Relaxed structures: BAlP2

In BAlP2, one Al atom in 8 was replaced by Zn or Hg. All runs used one cell of 32 atoms, in which the atoms and the lattice relaxed.

Zn substituting for Al in BAlP2 (P-4m2), 1 in 8, relaxed in PBEsol (Quantum ESPRESSO):
{"group": "I-42m", "cell": {"a": 9.739, "c": 10.486}, "sites": [["Al", "2b", 0, 0, 0.5], ["Al", "4c", 0, 0.5, 0], ["Al", "8i", 0.2463, 0.2463, 0.0004], ["B", "16j", 0.0008, 0.2493, 0.2508], ["P", "8i", 0.1222, 0.1222, 0.1485], ["P", "8i", 0.1261, 0.1261, 0.6457], ["P", "16j", 0.1243, 0.3741, 0.8531], ["Zn", "2a", 0, 0, 0]]}

Hg substituting for Al in BAlP2 (P-4m2), 1 in 8, relaxed in PBEsol (Quantum ESPRESSO):
{"group": "I-42m", "cell": {"a": 9.745, "c": 10.616}, "sites": [["Al", "2b", 0, 0, 0.5], ["Al", "4c", 0, 0.5, 0], ["Al", "8i", 0.2446, 0.2446, 0.9995], ["B", "16j", 0.0014, 0.2513, 0.2547], ["Hg", "2a", 0, 0, 0], ["P", "8i", 0.1268, 0.1268, 0.6436], ["P", "8i", 0.1287, 0.1287, 0.1584], ["P", "16j", 0.1216, 0.3729, 0.8541]]}
